Computed properties of Lu5TlWO12 (P1)

Lu5TlWO12 was modelled from Y6WO12 (R-3) by replacing 83.3% of the Y by Lu in an ordered pattern, then replacing Y by Tl.

Our DFT code relaxed the cell in r2SCAN, with our DFT code's soft PAW datasets, plane waves to 500 eV, Gaussian smearing of 0.02 eV. That geometry also served for the hybrid HSE06 (our DFT code). A copy was also relaxed with PBEsol (our DFT code).

Computing times, on virtual CPUs of a shared AMD EPYC server
Method | k-points | One run
r2SCAN (our DFT code) | 4×4×4 | 2.6 min on 2 CPUs
PBEsol (our DFT code) | 4×4×4 | 2.3 min on 1 CPU
r2SCAN+D3(BJ) (our DFT code) | 4×4×4 | 2.5 min on 1 CPU
HSE06 (our DFT code) | 2×2×2 | 87 s on 1 CPU
HSE12+SOC (our DFT code) | 2×2×2 | 3.6 min on 4 CPUs
HSE06+BSE (VASP) | 4×4×4 | not given
One run is the wall time to compute the 19-atom cell from scratch, at fixed geometry with those k-points, plus any analysis of its bands, orbitals and charges, which differs between methods. The time of a method with +BSE in its name includes its semilocal bands and screening, but not the run whose gap it borrows.

Spin-orbit coupling is left out of the properties listed below, though the crystal holds Tl and W.

Property | Method and value
Band gap (eV) | r2SCAN gives 2.79, HSE06 gives 4.05, PBEsol gives 2.38
Formation energy (eV/atom) | r2SCAN gives −3.188, PBEsol gives −2.979
Volume per atom (Å³) | r2SCAN gives 12.96, PBEsol gives 12.82
Mean static permittivity | r2SCAN gives 22.2, PBEsol gives 23.1

In r2SCAN the valence edge is mainly O p and Lu f; the conduction edge is mainly W d, O p and Tl s.

At 0 K, r2SCAN finds no imaginary vibration at the zone centre.

The crystal is triclinic, P1 (No. 1), with a = 6.266 Å, b = 6.389 Å, c = 6.398 Å, α = 99.5°, β = 97.8°, γ = 98.8°. Its sites are O (0.435, 0.589, 0.171), (0.573, 0.408, 0.816), (0.170, 0.430, 0.599), (0.821, 0.576, 0.390), (0.571, 0.172, 0.415), (0.409, 0.819, 0.569), (0.917, 0.004, 0.710), (0.072, 0.966, 0.308), (0.700, 0.920, 0.036), (0.302, 0.079, 0.958), (0.054, 0.704, 0.954), (0.978, 0.291, 0.100); Lu (0.687, 0.862, 0.385), (0.307, 0.135, 0.606), (0.390, 0.692, 0.861), (0.613, 0.316, 0.140), (0.147, 0.621, 0.308); Tl (0.852, 0.413, 0.674); W (0.001, 0.003, 0.002).